Relaxed structures: NaYSSe

Shear strain was applied to NaYSSe between [0001] and [1-100]. The strain is the decrease of the right angle between them, in hundredths of a radian. Only the atoms relaxed in the strained cells.

NaYSSe (R3m), relaxed in HSE06 (VASP):
{"group": "R3m", "cell": {"a": 4.041, "c": 20.41}, "sites": [["Na", "3a", 0, 0, 0.0007], ["S", "3a", 0, 0, 0.7568], ["Se", "3a", 0, 0, 0.242], ["Y", "3a", 0, 0, 0.495]]}

NaYSSe (R3m), relaxed in AM05 (VASP):
{"group": "R3m", "cell": {"a": 4.02, "c": 20.419}, "sites": [["Na", "3a", 0, 0, 0.9991], ["S", "3a", 0, 0, 0.2429], ["Se", "3a", 0, 0, 0.7584], ["Y", "3a", 0, 0, 0.5052]]}

NaYSSe (R3m), +1.5% shear strain between [0001] and [1-100], relaxed in HSE06 (VASP):
{"group": "Cm", "cell": {"a": 7.0, "b": 4.041, "c": 7.16, "beta": 108.16}, "sites": [["Na", "2a", 0.4999, 0.5, 0.998], ["S", "2a", 0.2407, 0, 0.7297], ["Se", "2a", 0.2603, 0.5, 0.2741], ["Y", "2a", 0.0048, 0.5, 0.515]]}

NaYSSe (R3m), +1.5% shear strain between [0001] and [1-100], relaxed in PBEsol (GPAW):
{"group": "Cm", "cell": {"a": 6.937, "b": 4.005, "c": 7.093, "beta": 108.17}, "sites": [["Na", "2a", 0.4994, 0.5, 0.997], ["S", "2a", 0.2413, 0, 0.7312], ["Se", "2a", 0.2599, 0.5, 0.273], ["Y", "2a", 0.005, 0.5, 0.5156]]}

NaYSSe (R3m), +1.5% shear strain between [0001] and [1-100], relaxed in r2SCAN (VASP):
{"group": "Cm", "cell": {"a": 7.012, "b": 4.048, "c": 7.123, "beta": 108.29}, "sites": [["Na", "2a", 0.4996, 0.5, 0.9977], ["S", "2a", 0.2417, 0, 0.7323], ["Se", "2a", 0.2594, 0.5, 0.2718], ["Y", "2a", 0.0048, 0.5, 0.515]]}

NaYSSe (R3m), +3% shear strain between [0001] and [1-100], relaxed in HSE06 (VASP):
{"group": "Cm", "cell": {"a": 7.001, "b": 4.041, "c": 7.127, "beta": 107.38}, "sites": [["Na", "2a", 0.0004, 0, 0.998], ["S", "2a", 0.2382, 0, 0.7296], ["Se", "2a", 0.2624, 0.5, 0.2742], ["Y", "2a", 0.0045, 0.5, 0.515]]}

NaYSSe (R3m), +3% shear strain between [0001] and [1-100], relaxed in PBEsol (GPAW):
{"group": "Cm", "cell": {"a": 6.938, "b": 4.005, "c": 7.06, "beta": 107.39}, "sites": [["Na", "2a", 0.4998, 0.5, 0.9971], ["S", "2a", 0.2389, 0, 0.7311], ["Se", "2a", 0.262, 0.5, 0.273], ["Y", "2a", 0.0049, 0.5, 0.5156]]}

NaYSSe (R3m), +3% shear strain between [0001] and [1-100], relaxed in r2SCAN (VASP):
{"group": "Cm", "cell": {"a": 7.012, "b": 4.048, "c": 7.091, "beta": 107.52}, "sites": [["Na", "2a", 0.0002, 0, 0.9979], ["S", "2a", 0.2393, 0, 0.7321], ["Se", "2a", 0.2615, 0.5, 0.2718], ["Y", "2a", 0.0046, 0.5, 0.515]]}

NaYSSe (R3m), +4.5% shear strain between [0001] and [1-100], relaxed in HSE06 (VASP):
{"group": "Cm", "cell": {"a": 7.002, "b": 4.041, "c": 7.095, "beta": 106.61}, "sites": [["Na", "2a", 0.0009, 0, 0.9982], ["S", "2a", 0.2358, 0, 0.7294], ["Se", "2a", 0.2646, 0.5, 0.2743], ["Y", "2a", 0.0043, 0.5, 0.515]]}

NaYSSe (R3m), +4.5% shear strain between [0001] and [1-100], relaxed in PBEsol (GPAW):
{"group": "Cm", "cell": {"a": 6.939, "b": 4.005, "c": 7.028, "beta": 106.62}, "sites": [["Na", "2a", 0.0002, 0, 0.9972], ["S", "2a", 0.2366, 0, 0.7309], ["Se", "2a", 0.2641, 0.5, 0.2731], ["Y", "2a", 0.0047, 0.5, 0.5156]]}

NaYSSe (R3m), +4.5% shear strain between [0001] and [1-100], relaxed in r2SCAN (VASP):
{"group": "Cm", "cell": {"a": 7.013, "b": 4.048, "c": 7.058, "beta": 106.74}, "sites": [["Na", "2a", 0.0008, 0, 0.9984], ["S", "2a", 0.2369, 0, 0.7318], ["Se", "2a", 0.2635, 0.5, 0.2717], ["Y", "2a", 0.0044, 0.5, 0.5149]]}

NaYSSe (R3m), +4.5% shear strain between [0001] and [1-100], relaxed in AM05 (VASP):
{"group": "Cm", "cell": {"a": 6.965, "b": 4.02, "c": 7.093, "beta": 106.51}, "sites": [["Na", "2a", 0.0005, 0, 0.9976], ["S", "2a", 0.2355, 0, 0.7284], ["Se", "2a", 0.265, 0.5, 0.2753], ["Y", "2a", 0.0045, 0.5, 0.5154]]}
